Relaxed structures: Ga3PAs2

One point defect at a time was put into Ga3PAs2: P vacancy (site 1 of 2); P vacancy (site 2 of 2); P-on-Ga antisite (site 3 of 6). The perfect cell has 36 atoms. Its lattice was held, and the atoms relaxed.

Ga3PAs2 (P3m1), relaxed in LDA (VASP):
{"group": "P3m1", "cell": {"a": 3.917, "c": 19.176}, "sites": [["As", "1a", 0, 0, 0.8735], ["As", "1b", "1/3", "2/3", 0.0433], ["As", "1c", "2/3", "1/3", 0.2131], ["As", "1c", "2/3", "1/3", 0.7038], ["Ga", "1a", 0, 0, 0.5001], ["Ga", "1a", 0, 0, 0.9999], ["Ga", "1b", "1/3", "2/3", 0.1697], ["Ga", "1b", "1/3", "2/3", 0.6603], ["Ga", "1c", "2/3", "1/3", 0.3397], ["Ga", "1c", "2/3", "1/3", 0.8301], ["P", "1a", 0, 0, 0.3779], ["P", "1b", "1/3", "2/3", 0.5385]]}

Ga3PAs2 (P3m1), relaxed in WC (GPAW):
{"group": "P3m1", "cell": {"a": 3.974, "c": 19.454}, "sites": [["As", "1a", 0, 0, 0.8736], ["As", "1b", "1/3", "2/3", 0.0433], ["As", "1c", "2/3", "1/3", 0.213], ["As", "1c", "2/3", "1/3", 0.704], ["Ga", "1a", 0, 0, 0.5], ["Ga", "1a", 0, 0, 0], ["Ga", "1b", "1/3", "2/3", 0.1696], ["Ga", "1b", "1/3", "2/3", 0.6606], ["Ga", "1c", "2/3", "1/3", 0.3394], ["Ga", "1c", "2/3", "1/3", 0.8302], ["P", "1a", 0, 0, 0.3778], ["P", "1b", "1/3", "2/3", 0.5385]]}

Ga3PAs2 (P3m1), relaxed in PBE (CP2K):
{"group": "P3m1", "cell": {"a": 4.02, "c": 19.682}, "sites": [["As", "1a", 0, 0, 0.8732], ["As", "1b", "1/3", "2/3", 0.0433], ["As", "1c", "2/3", "1/3", 0.2132], ["As", "1c", "2/3", "1/3", 0.7036], ["Ga", "1a", 0, 0, 0.5002], ["Ga", "1a", 0, 0, 0.9995], ["Ga", "1b", "1/3", "2/3", 0.17], ["Ga", "1b", "1/3", "2/3", 0.6604], ["Ga", "1c", "2/3", "1/3", 0.3397], ["Ga", "1c", "2/3", "1/3", 0.8298], ["P", "1a", 0, 0, 0.3783], ["P", "1b", "1/3", "2/3", 0.5387]]}

A neutral P vacancy (site 1 of 2) in Ga3PAs2 (P3m1), 36-atom cell, relaxed in LDA (VASP):
{"group": "P31m", "cell": {"a": 6.785, "c": 19.176}, "sites": [["As", "1a", 0, 0, 0.0429], ["As", "2b", "1/3", "2/3", 0.0438], ["As", "3c", 0, 0.3387, 0.8701], ["As", "3c", 0, 0.6656, 0.2168], ["As", "3c", 0, 0.6876, 0.6964], ["Ga", "1a", 0, 0, 0.1719], ["Ga", "1a", 0, 0, 0.6203], ["Ga", "2b", "1/3", "2/3", 0.1717], ["Ga", "2b", "1/3", "2/3", 0.6622], ["Ga", "3c", 0, 0.319, 0.5099], ["Ga", "3c", 0, 0.3347, 0.998], ["Ga", "3c", 0, 0.6654, 0.3456], ["Ga", "3c", 0, 0.6752, 0.8238], ["P", "2b", "1/3", "2/3", 0.5412], ["P", "3c", 0, 0.3281, 0.3856]]}

A neutral P vacancy (site 2 of 2) in Ga3PAs2 (P3m1), 36-atom cell, relaxed in LDA (VASP):
{"group": "P31m", "cell": {"a": 6.785, "c": 19.176}, "sites": [["As", "1a", 0, 0, 0.8733], ["As", "2b", "1/3", "2/3", 0.8735], ["As", "3c", 0, 0.3289, 0.2189], ["As", "3c", 0, 0.3369, 0.701], ["As", "3c", 0, 0.6654, 0.0459], ["Ga", "1a", 0, 0, 0.0016], ["Ga", "1a", 0, 0, 0.4796], ["Ga", "2b", "1/3", "2/3", 0.001], ["Ga", "2b", "1/3", "2/3", 0.499], ["Ga", "3c", 0, 0.3139, 0.3477], ["Ga", "3c", 0, 0.334, 0.8285], ["Ga", "3c", 0, 0.6659, 0.1739], ["Ga", "3c", 0, 0.6726, 0.6559], ["P", "2b", "1/3", "2/3", 0.3779], ["P", "3c", 0, 0.6739, 0.5332]]}

A neutral P vacancy (site 2 of 2) in Ga3PAs2 (P3m1), 36-atom cell, relaxed in PBE (CP2K):
{"group": "P31m", "cell": {"a": 6.962, "c": 19.682}, "sites": [["As", "1a", 0, 0, 0.8732], ["As", "2b", "1/3", "2/3", 0.8737], ["As", "3c", 0, 0.3304, 0.2174], ["As", "3c", 0, 0.3377, 0.7015], ["As", "3c", 0, 0.666, 0.0454], ["Ga", "1a", 0, 0, 0.0011], ["Ga", "1a", 0, 0, 0.4841], ["Ga", "2b", "1/3", "2/3", 0.0012], ["Ga", "2b", "1/3", "2/3", 0.4988], ["Ga", "3c", 0, 0.3238, 0.3455], ["Ga", "3c", 0, 0.3336, 0.8293], ["Ga", "3c", 0, 0.667, 0.1731], ["Ga", "3c", 0, 0.6744, 0.6569], ["P", "2b", "1/3", "2/3", 0.3783], ["P", "3c", 0, 0.6718, 0.5342]]}

A neutral P-on-Ga antisite (site 3 of 6) in Ga3PAs2 (P3m1), 36-atom cell, relaxed in LDA (VASP):
{"group": "P31m", "cell": {"a": 6.785, "c": 19.176}, "sites": [["As", "1a", 0, 0, 0.0443], ["As", "2b", "1/3", "2/3", 0.044], ["As", "3c", 0, 0.3341, 0.8749], ["As", "3c", 0, 0.6635, 0.7062], ["As", "3c", 0, 0.667, 0.2127], ["Ga", "1a", 0, 0, 0.1698], ["Ga", "2b", "1/3", "2/3", 0.1701], ["Ga", "2b", "1/3", "2/3", 0.6592], ["Ga", "3c", 0, 0.3329, 0.0014], ["Ga", "3c", 0, 0.3349, 0.4982], ["Ga", "3c", 0, 0.6671, 0.3391], ["Ga", "3c", 0, 0.6675, 0.8323], ["P", "1a", 0, 0, 0.5311], ["P", "1a", 0, 0, 0.6584], ["P", "2b", "1/3", "2/3", 0.5376], ["P", "3c", 0, 0.3346, 0.3768]]}

A neutral P-on-Ga antisite (site 3 of 6) in Ga3PAs2 (P3m1), 36-atom cell, relaxed in WC (GPAW):
{"group": "P31m", "cell": {"a": 6.884, "c": 19.454}, "sites": [["As", "1a", 0, 0, 0.044], ["As", "2b", "1/3", "2/3", 0.0437], ["As", "3c", 0, 0.3345, 0.8741], ["As", "3c", 0, 0.664, 0.7048], ["As", "3c", 0, 0.6666, 0.2129], ["Ga", "1a", 0, 0, 0.1701], ["Ga", "2b", "1/3", "2/3", 0.17], ["Ga", "2b", "1/3", "2/3", 0.6586], ["Ga", "3c", 0, 0.333, 0.0009], ["Ga", "3c", 0, 0.3344, 0.4993], ["Ga", "3c", 0, 0.6665, 0.3393], ["Ga", "3c", 0, 0.6682, 0.8316], ["P", "1a", 0, 0, 0.5361], ["P", "1a", 0, 0, 0.6591], ["P", "2b", "1/3", "2/3", 0.5373], ["P", "3c", 0, 0.3332, 0.3775]]}

A neutral P-on-Ga antisite (site 3 of 6) in Ga3PAs2 (P3m1), 36-atom cell, relaxed in PBE (CP2K):
{"group": "P31m", "cell": {"a": 6.962, "c": 19.682}, "sites": [["As", "1a", 0, 0, 0.0441], ["As", "2b", "1/3", "2/3", 0.0441], ["As", "3c", 0, 0.3336, 0.8746], ["As", "3c", 0, 0.663, 0.7049], ["As", "3c", 0, 0.6667, 0.2129], ["Ga", "1a", 0, 0, 0.1701], ["Ga", "2b", "1/3", "2/3", 0.1703], ["Ga", "2b", "1/3", "2/3", 0.6577], ["Ga", "3c", 0, 0.3333, 0.0015], ["Ga", "3c", 0, 0.3336, 0.4985], ["Ga", "3c", 0, 0.6667, 0.3392], ["Ga", "3c", 0, 0.6668, 0.8323], ["P", "1a", 0, 0, 0.5351], ["P", "1a", 0, 0, 0.6588], ["P", "2b", "1/3", "2/3", 0.5368], ["P", "3c", 0, 0.3335, 0.3773]]}
